Crystal record: Ni7Au6Ge2 (Fd-3m)

The starting structure is that of Ni7Zn6Ge2 (Fd-3m), with Zn replaced by Au.

Method
VASP relaxed the atoms and the lattice in PBE, with PBE PAW potentials (Ni_pv, Ge_d, Au), a 520 eV cutoff, Gaussian smearing of 0.1 eV and 4×4×4 k-points along the computed cell's own vectors. The spins are collinear and spin–orbit coupling is left out, so no moment has an orbital part. An atom's moment is the part within a sphere round it, so the atoms' moments needn't add up to the cell's.

Computing times, on virtual CPUs of a shared server
Method | k-points | Work | Runs | Total CPU time
PBE (VASP) | 4×4×4 | 1 cell of 30 atoms, relaxed | 4 | 4.1 h
A total includes any relaxation, mostly from another method's geometry, and further runs for band edges, spin states, other properties or references, whose cells and meshes can differ.

The PBE formation energy is against the pure elements, each relaxed by the same method, and has no fitted corrections. In a test on known compounds, such values lay typically 0.05 eV per atom from measured enthalpies, and over 0.18 in one case of ten. It doesn't show whether the crystal is stable against other compounds.

Structure
The crystal is cubic, Fd-3m (No. 227, origin choice 1), with a = 12.060 Å. These and the sites are of the conventional cell, and the computed one has 30 atoms.

Element | Site | Position | Spin moment in PBE (μB)
Ni | 48f | 0, 0, 0.2607 | 0.00
Ni | 8a | 0, 0, 0 | 0.00
Ge | 16d | 0.1250, 0.1250, 0.6250 | 0.00
Au | 32e | 0.1261, 0.1261, 0.3739 | 0.00
Au | 16c | 0.1250, 0.1250, 0.1250 | 0.00

Results
Net spin moment of the 30-atom cell: PBE gives 0.00 μB
Formation energy: PBE gives 0.018 eV/atom
Volume: PBE gives 14.62 Å³ per atom

In PBE the state given has no atom with a moment of 0.1 μB or more, and no gap or one of under 0.1 eV. Its spins started with sizes of 1.5 μB on Ni. The crystal was first relaxed from a start with parallel spins, and two other patterns of signs were then tried at that geometry. Both ended with much the same moments as the first. An order that wasn't tried may lie lower. The relaxation kept the symmetry of the atoms and their starting spins. Any distortions of under 0.02 Å were then averaged out.